Relaxed structures: ZrGe

In ZrGe, one Zr atom in 16 was replaced by Hf or Ta. All runs used one cell of 32 atoms, in which the atoms and the lattice relaxed.

ZrGe (Pnma), relaxed in HISS:
{"group": "Pnma", "cell": {"a": 7.064, "b": 3.879, "c": 5.384}, "sites": [["Ge", "4c", 0.0476, 0.25, 0.6514], ["Zr", "4c", 0.1765, 0.25, 0.1299]]}

Hf substituting for Zr in ZrGe (Pnma), 1 in 16, relaxed in r2SCAN:
32
Lattice="-7.1031 0 -5.4102 7.101 0 -5.4074 -0.0011 -7.8139 -5.4088" pbc="T T T"
Ge 0.336 -6.837 -12.694
Ge -3.216 -6.837 -11.647
Ge 3.887 -6.837 -11.643
Zr -1.263 -4.884 -11.529
Hf -5.843 -6.837 -10.105
Zr 1.257 -6.837 -10.104
Zr 1.257 -2.931 -10.109
Ge -3.898 -4.891 -9.989
Ge 3.21 -4.883 -9.988
Ge -0.34 -4.883 -8.941
Ge 6.768 -4.891 -8.947
Ge -0.334 -0.969 -8.948
Zr -2.293 -6.837 -8.821
Zr 4.808 -6.837 -8.823
Zr -2.293 -2.93 -8.828
Zr 4.809 -2.93 -8.826
Zr -4.813 -4.887 -7.407
Zr 2.289 -4.884 -7.399
Zr -4.813 -0.976 -7.4
Zr 2.289 -0.974 -7.405
Ge 0.343 -6.837 -7.269
Ge -6.765 -2.932 -7.288
Ge 0.337 -2.929 -7.287
Ge -3.215 -2.931 -6.24
Ge 3.888 -2.929 -6.239
Zr -1.258 -4.885 -6.118
Zr -1.262 -0.977 -6.12
Zr 5.844 -0.975 -6.117
Zr 1.258 -2.93 -4.7
Ge -3.897 -0.969 -4.581
Ge 3.211 -0.977 -4.579
Ge -0.339 -0.977 -3.532

Hf substituting for Zr in ZrGe (Pnma), 1 in 16, relaxed in PBEsol:
32
Lattice="-7.028 0 -5.3664 7.0261 0 -5.3639 -0.001 -7.7654 -5.3651" pbc="T T T"
Ge 0.329 -6.795 -12.591
Ge -3.185 -6.795 -11.554
Ge 3.843 -6.795 -11.549
Zr -1.249 -4.854 -11.436
Hf -5.782 -6.795 -10.024
Zr 1.244 -6.795 -10.022
Zr 1.244 -2.913 -10.027
Ge -3.852 -4.859 -9.909
Ge 3.18 -4.853 -9.908
Ge -0.333 -4.853 -8.868
Ge 6.699 -4.859 -8.873
Ge -0.328 -0.965 -8.874
Zr -2.269 -6.795 -8.751
Zr 4.758 -6.795 -8.753
Zr -2.269 -2.912 -8.756
Zr 4.758 -2.912 -8.755
Zr -4.761 -4.856 -7.346
Zr 2.265 -4.854 -7.34
Zr -4.762 -0.97 -7.341
Zr 2.266 -0.968 -7.345
Ge 0.334 -6.795 -7.214
Ge -6.697 -2.914 -7.229
Ge 0.33 -2.91 -7.228
Ge -3.184 -2.913 -6.189
Ge 3.843 -2.911 -6.188
Zr -1.245 -4.855 -6.069
Zr -1.248 -0.971 -6.071
Zr 5.783 -0.969 -6.068
Zr 1.245 -2.911 -4.661
Ge -3.851 -0.965 -4.544
Ge 3.181 -0.971 -4.543
Ge -0.332 -0.971 -3.503

Hf substituting for Zr in ZrGe (Pnma), 1 in 16, relaxed in HSE06:
32
Lattice="-7.0724 0 -5.3963 7.0708 0 -5.3941 -0.0008 -7.7926 -5.3952" pbc="T T T"
Ge 0.335 -6.819 -12.664
Ge -3.2 -6.819 -11.615
Ge 3.871 -6.819 -11.61
Zr -1.253 -4.87 -11.497
Hf -5.823 -6.819 -10.084
Zr 1.248 -6.819 -10.082
Zr 1.249 -2.922 -10.086
Ge -3.878 -4.875 -9.968
Ge 3.197 -4.87 -9.967
Ge -0.338 -4.87 -8.915
Ge 6.736 -4.875 -8.919
Ge -0.335 -0.97 -8.92
Zr -2.287 -6.819 -8.796
Zr 4.784 -6.819 -8.798
Zr -2.287 -2.922 -8.801
Zr 4.785 -2.922 -8.8
Zr -4.787 -4.872 -7.39
Zr 2.284 -4.871 -7.384
Zr -4.788 -0.974 -7.386
Zr 2.284 -0.972 -7.389
Ge 0.34 -6.819 -7.261
Ge -6.735 -2.923 -7.272
Ge 0.336 -2.921 -7.271
Ge -3.2 -2.924 -6.22
Ge 3.872 -2.921 -6.219
Zr -1.249 -4.871 -6.1
Zr -1.252 -0.974 -6.101
Zr 5.823 -0.973 -6.099
Zr 1.249 -2.922 -4.691
Ge -3.877 -0.97 -4.573
Ge 3.198 -0.975 -4.572
Ge -0.338 -0.975 -3.519

Ta substituting for Zr in ZrGe (Pnma), 1 in 16, relaxed in r2SCAN:
32
Lattice="-7.0803 0 -5.4006 7.0709 0 -5.3883 -0.0047 -7.8096 -5.3945" pbc="T T T"
Ge 0.328 -6.833 -12.675
Ge -3.218 -6.833 -11.608
Ge 3.867 -6.833 -11.599
Zr -1.266 -4.885 -11.508
Ta -5.826 -6.833 -10.065
Zr 1.248 -6.833 -10.074
Zr 1.242 -2.927 -10.088
Ge -3.912 -4.91 -9.968
Ge 3.189 -4.875 -9.962
Ge -0.347 -4.883 -8.915
Ge 6.752 -4.907 -8.925
Ge -0.323 -0.951 -8.931
Zr -2.297 -6.833 -8.789
Zr 4.783 -6.833 -8.799
Zr -2.289 -2.929 -8.812
Zr 4.786 -2.928 -8.806
Zr -4.801 -4.889 -7.393
Zr 2.272 -4.886 -7.372
Zr -4.804 -0.971 -7.378
Zr 2.274 -0.968 -7.387
Ge -6.742 -2.93 -7.283
Ge 0.333 -2.927 -7.277
Ge 0.356 -6.833 -7.205
Ge -3.207 -2.928 -6.229
Ge 3.868 -2.929 -6.223
Zr -1.248 -4.886 -6.1
Zr -1.261 -0.973 -6.114
Zr 5.827 -0.971 -6.094
Zr 1.247 -2.93 -4.693
Ge 3.193 -0.982 -4.568
Ge -3.907 -0.947 -4.574
Ge -0.342 -0.974 -3.52

Ta substituting for Zr in ZrGe (Pnma), 1 in 16, relaxed in PBEsol:
32
Lattice="-7.0059 0 -5.3601 6.9962 0 -5.3474 -0.0048 -7.7573 -5.3537" pbc="T T T"
Ge 0.322 -6.788 -12.578
Ge -3.187 -6.788 -11.523
Ge 3.823 -6.788 -11.512
Zr -1.252 -4.853 -11.419
Ta -5.767 -6.788 -9.995
Zr 1.233 -6.788 -9.999
Zr 1.228 -2.908 -10.012
Ge -3.866 -4.873 -9.893
Ge 3.158 -4.844 -9.887
Ge 6.682 -4.87 -8.855
Ge -0.319 -0.948 -8.862
Ge -0.341 -4.851 -8.846
Zr -2.275 -6.788 -8.724
Zr 4.733 -6.788 -8.732
Zr -2.267 -2.909 -8.745
Zr 4.734 -2.909 -8.739
Zr -4.749 -4.856 -7.336
Zr 2.249 -4.853 -7.317
Zr -4.752 -0.965 -7.323
Zr 2.252 -0.962 -7.33
Ge 0.346 -6.788 -7.16
Ge -6.675 -2.911 -7.228
Ge 0.326 -2.907 -7.222
Ge -3.176 -2.909 -6.181
Ge 3.825 -2.909 -6.174
Zr -1.235 -4.853 -6.053
Zr -1.247 -0.965 -6.065
Zr 5.766 -0.965 -6.047
Zr 1.232 -2.909 -4.658
Ge 3.163 -0.974 -4.533
Ge -3.861 -0.945 -4.539
Ge -0.336 -0.967 -3.493

Ta substituting for Zr in ZrGe (Pnma), 1 in 16, relaxed in HSE06:
32
Lattice="-7.0481 0 -5.3866 7.0391 0 -5.3747 -0.0045 -7.7842 -5.3806" pbc="T T T"
Ge 0.328 -6.811 -12.645
Ge -3.202 -6.811 -11.577
Ge 3.851 -6.811 -11.568
Zr -1.255 -4.87 -11.474
Zr 1.239 -6.811 -10.053
Zr 1.233 -2.918 -10.065
Ta -5.806 -6.811 -10.045
Ge -3.893 -4.892 -9.946
Ge 3.174 -4.86 -9.94
Ge -0.345 -4.867 -8.888
Ge 6.72 -4.887 -8.897
Ge -0.324 -0.951 -8.902
Zr -2.291 -6.811 -8.764
Zr 4.758 -6.811 -8.774
Zr -2.284 -2.92 -8.786
Zr 4.76 -2.918 -8.78
Zr -4.774 -4.872 -7.376
Zr 2.266 -4.87 -7.357
Zr -4.778 -0.968 -7.363
Zr 2.269 -0.966 -7.37
Ge -6.711 -2.921 -7.266
Ge 0.333 -2.917 -7.26
Ge 0.352 -6.811 -7.198
Ge -3.191 -2.918 -6.209
Ge 3.852 -2.92 -6.203
Zr -1.238 -4.87 -6.081
Zr -1.251 -0.968 -6.094
Zr 5.806 -0.969 -6.075
Zr 1.237 -2.92 -4.684
Ge 3.178 -0.978 -4.559
Ge -3.888 -0.947 -4.565
Ge -0.341 -0.971 -3.507

Ta substituting for Zr in ZrGe (Pnma), 1 in 16, relaxed in HISS:
32
Lattice="-7.0352 0 -5.3701 7.0259 0 -5.3578 -0.0047 -7.751 -5.3639" pbc="T T T"
Ge 0.327 -6.782 -12.613
Ge -3.198 -6.782 -11.535
Ge 3.843 -6.782 -11.526
Zr -1.252 -4.849 -11.435
Ta -5.798 -6.782 -10.019
Zr 1.235 -6.782 -10.026
Zr 1.229 -2.906 -10.037
Ge -3.886 -4.872 -9.92
Ge 3.168 -4.839 -9.914
Ge 6.708 -4.867 -8.863
Ge -0.344 -4.846 -8.855
Ge -0.323 -0.947 -8.87
Zr -2.281 -2.908 -8.755
Zr -2.288 -6.782 -8.734
Zr 4.748 -6.782 -8.742
Zr 4.75 -2.906 -8.749
Zr -4.765 -4.852 -7.357
Zr 2.266 -0.962 -7.351
Zr 2.262 -4.849 -7.337
Zr -4.768 -0.964 -7.343
Ge 0.351 -6.782 -7.183
Ge -6.699 -2.908 -7.25
Ge 0.331 -2.905 -7.243
Ge -3.186 -2.905 -6.184
Ge 3.844 -2.908 -6.178
Zr -1.234 -4.849 -6.058
Zr -1.247 -0.964 -6.071
Zr 5.797 -0.964 -6.052
Zr 1.234 -2.907 -4.673
Ge -3.882 -0.942 -4.556
Ge 3.173 -0.974 -4.55
Ge -0.34 -0.967 -3.491
